Relaxed structures: RuIn3

A uniaxial stress strained RuIn3 along [100]. Positive strain is tensile. The atoms and the rest of the lattice relaxed, so that the only stress is the imposed one.

RuIn3 (P42/mnm), -0.5% uniaxial strain along [100], relaxed in HSE06 (VASP):
{"group": "Pnnm", "cell": {"a": 6.972, "b": 7.013, "c": 7.283}, "sites": [["In", "2c", 0, 0.5, 0], ["In", "2d", 0, 0.5, 0.5], ["In", "8h", 0.1552, 0.8445, 0.2369], ["Ru", "4g", 0.1552, 0.1555, 0]]}

RuIn3 (P42/mnm), -0.5% uniaxial strain along [100], relaxed in PBEsol (VASP):
{"group": "Pnnm", "cell": {"a": 6.949, "b": 6.991, "c": 7.255}, "sites": [["In", "2c", 0, 0.5, 0], ["In", "2d", 0, 0.5, 0.5], ["In", "8h", 0.1564, 0.8435, 0.2373], ["Ru", "4g", 0.1537, 0.1541, 0]]}

RuIn3 (P42/mnm), -0.5% uniaxial strain along [100], relaxed in r2SCAN (VASP):
{"group": "Pnnm", "cell": {"a": 6.994, "b": 7.036, "c": 7.325}, "sites": [["In", "2c", 0, 0.5, 0], ["In", "2d", 0, 0.5, 0.5], ["In", "8h", 0.1553, 0.8445, 0.2364], ["Ru", "4g", 0.1558, 0.1562, 0]]}

RuIn3 (P42/mnm), +0.5% uniaxial strain along [100], relaxed in HSE06 (VASP):
{"group": "Pnnm", "cell": {"a": 7.001, "b": 7.042, "c": 7.25}, "sites": [["In", "2c", 0, 0.5, 0], ["In", "2d", 0, 0.5, 0.5], ["In", "8h", 0.1548, 0.845, 0.237], ["Ru", "4g", 0.1553, 0.1556, 0]]}

RuIn3 (P42/mnm), +0.5% uniaxial strain along [100], relaxed in PBEsol (VASP):
{"group": "Pnnm", "cell": {"a": 6.979, "b": 7.019, "c": 7.219}, "sites": [["In", "2c", 0, 0.5, 0], ["In", "2d", 0, 0.5, 0.5], ["In", "8h", 0.156, 0.8439, 0.2374], ["Ru", "4g", 0.1538, 0.1541, 0]]}

RuIn3 (P42/mnm), +0.5% uniaxial strain along [100], relaxed in r2SCAN (VASP):
{"group": "Pnnm", "cell": {"a": 7.023, "b": 7.065, "c": 7.291}, "sites": [["In", "2c", 0, 0.5, 0], ["In", "2d", 0, 0.5, 0.5], ["In", "8h", 0.1549, 0.8449, 0.2364], ["Ru", "4g", 0.1559, 0.1563, 0]]}

RuIn3 (P42/mnm), +1% uniaxial strain along [100], relaxed in HSE06 (VASP):
{"group": "Pnnm", "cell": {"a": 6.994, "b": 7.077, "c": 7.231}, "sites": [["In", "2c", 0, 0.5, 0], ["In", "2d", 0, 0.5, 0.5], ["In", "8h", 0.1544, 0.845, 0.2371], ["Ru", "4g", 0.1552, 0.1557, 0]]}

RuIn3 (P42/mnm), +1% uniaxial strain along [100], relaxed in PBEsol (VASP):
{"group": "Pnnm", "cell": {"a": 6.973, "b": 7.054, "c": 7.202}, "sites": [["In", "2c", 0, 0.5, 0], ["In", "2d", 0, 0.5, 0.5], ["In", "8h", 0.1557, 0.844, 0.2375], ["Ru", "4g", 0.1537, 0.1543, 0]]}

RuIn3 (P42/mnm), +1% uniaxial strain along [100], relaxed in r2SCAN (VASP):
{"group": "Pnnm", "cell": {"a": 7.017, "b": 7.1, "c": 7.275}, "sites": [["In", "2c", 0, 0.5, 0], ["In", "2d", 0, 0.5, 0.5], ["In", "8h", 0.1546, 0.845, 0.2365], ["Ru", "4g", 0.1558, 0.1565, 0]]}

RuIn3 (P42/mnm), +1% uniaxial strain along [100], other dimensions held, relaxed in HSE06 (VASP):
{"group": "Pnnm", "cell": {"a": 7.007, "b": 7.077, "c": 7.266}, "sites": [["In", "2c", 0, 0.5, 0], ["In", "2d", 0, 0.5, 0.5], ["In", "8h", 0.1546, 0.8449, 0.2368], ["Ru", "4g", 0.1554, 0.1559, 0]]}

RuIn3 (P42/mnm), +1% uniaxial strain along [100], other dimensions held, relaxed in PBEsol (VASP):
{"group": "Pnnm", "cell": {"a": 6.984, "b": 7.054, "c": 7.237}, "sites": [["In", "2c", 0, 0.5, 0], ["In", "2d", 0, 0.5, 0.5], ["In", "8h", 0.1559, 0.8439, 0.2371], ["Ru", "4g", 0.1539, 0.1545, 0]]}

RuIn3 (P42/mnm), +1% uniaxial strain along [100], other dimensions held, relaxed in r2SCAN (VASP):
{"group": "Pnnm", "cell": {"a": 7.03, "b": 7.1, "c": 7.308}, "sites": [["In", "2c", 0, 0.5, 0], ["In", "2d", 0, 0.5, 0.5], ["In", "8h", 0.1547, 0.8449, 0.2362], ["Ru", "4g", 0.156, 0.1566, 0]]}
